Relaxed structures: V3TaNb2C6

Shear strain was applied to V3TaNb2C6 between [11-20] and [1-100]. The strain is the decrease of the right angle between them, in hundredths of a radian. Indices refer to the conventional cell of the ordered crystal (P-6). Only the atoms relaxed in the strained cells.

V3TaNb2C6 (P-6), +1.2% shear strain between [11-20] and [1-100], relaxed in PBEsol (GPAW):
{"group": "Pm", "cell": {"a": 5.114, "b": 5.791, "c": 5.14, "beta": 119.48}, "sites": [["C", "2c", 0.0091, 0.2392, 0.3859], ["C", "2c", 0.3785, 0.2397, 0.9934], ["C", "2c", 0.6153, 0.2393, 0.6221], ["Nb", "1a", 0.6659, 0, 0.3326], ["Nb", "1b", 0.3333, 0.5, 0.6675], ["Ta", "1b", 0.6668, 0.5, 0.3323], ["V", "1a", 0.333, 0, 0.6673], ["V", "2c", 0.9976, 0.2821, 0.9988]]}

V3TaNb2C6 (P-6), +2.4% shear strain between [11-20] and [1-100], relaxed in PBEsol (GPAW):
{"group": "Pm", "cell": {"a": 5.087, "b": 5.791, "c": 5.141, "beta": 118.97}, "sites": [["C", "2c", 0.0106, 0.239, 0.3865], ["C", "2c", 0.3792, 0.24, 0.9943], ["C", "2c", 0.6157, 0.2392, 0.622], ["Nb", "1a", 0.6652, 0, 0.3319], ["Nb", "1b", 0.3333, 0.5, 0.6684], ["Ta", "1b", 0.667, 0.5, 0.3313], ["V", "1a", 0.3327, 0, 0.6679], ["V", "2c", 0.9953, 0.282, 0.9975]]}

V3TaNb2C6 (P-6), +3.6% shear strain between [11-20] and [1-100], relaxed in PBEsol (GPAW):
{"group": "Pm", "cell": {"a": 5.06, "b": 5.791, "c": 5.141, "beta": 118.44}, "sites": [["C", "2c", 0.0122, 0.2389, 0.3871], ["C", "2c", 0.38, 0.2404, 0.9952], ["C", "2c", 0.6162, 0.2391, 0.6218], ["Nb", "1a", 0.6646, 0, 0.3312], ["Nb", "1b", 0.3332, 0.5, 0.6693], ["Ta", "1b", 0.6672, 0.5, 0.3303], ["V", "1a", 0.3324, 0, 0.6685], ["V", "2c", 0.993, 0.2818, 0.9963]]}
